Crystal record: Sr2ZrPd3Sb4 (P-4m2)

The starting structure is a calculated one from the Alexandria database (agm004538547).

Method
The DFT code relaxed the cell in PBEsol, with the DFT code's soft PAW datasets, plane waves to 420 eV, Gaussian smearing of 0.1 eV. A copy was also relaxed with the hybrid HSE06, the machine-learned potential MACE-MPA-0 and r2SCAN.

Computing times, on virtual CPUs of a shared AMD EPYC server
Method | k-points | One run
PBEsol | 7×7×3 | 40 s on 1 CPU
r2SCAN | 7×7×3 | 46 s on 1 CPU
HSE06 | 7×7×3 | 55 s on 8 CPUs
HISS | 7×7×3 | 59 s on 8 CPUs
MACE-MPA-0 | n/a | under 1 s on 1 CPU
One run is the wall time to compute the 10-atom cell from scratch, at fixed geometry with those k-points, plus any analysis of its bands, orbitals and charges, which differs between methods.

PBEsol: This metal's shear constants change too much with the k-mesh or smearing to give. HSE06 tends to make a metal's bands too wide and its moments too large, so a GGA is often nearer to measurement. The density of states is a broadened average over interpolated bands, and can be 20% or more from the value at the Fermi level itself.

Structure
The crystal is tetragonal, P-4m2 (No. 115), with a = 4.544 Å, c = 11.563 Å. Its sites are Sr 2g (0, 1/2, 0.2636); Zr 1a (0, 0, 0); Pd 1b (1/2, 1/2, 0), 2g (1/2, 0, 0.3726); Sb 1c (1/2, 1/2, 1/2), 1d (0, 0, 1/2), 2g (1/2, 0, 0.1428).

Properties
Formation energy (eV/atom): PBEsol gives −0.799, HSE06 gives −0.941, MACE-MPA-0 gives −0.780, r2SCAN gives −0.861
Volume per atom (Å³): PBEsol gives 23.87, HSE06 gives 24.45, MACE-MPA-0 gives 24.84, r2SCAN gives 24.61
Bulk modulus (GPa): PBEsol gives 83, MACE-MPA-0 gives 69
Density of states at E_F (states/eV per atom): PBEsol gives 0.41, HSE06 gives 0.34, r2SCAN gives 0.40
Highest phonon at Γ (cm⁻¹): PBEsol gives 215, MACE-MPA-0 gives 171, r2SCAN gives 212

It has no band gap in PBEsol. It has none in HSE06 or HISS either.

Stability
At 0 K, PBEsol finds no imaginary vibration at the zone centre.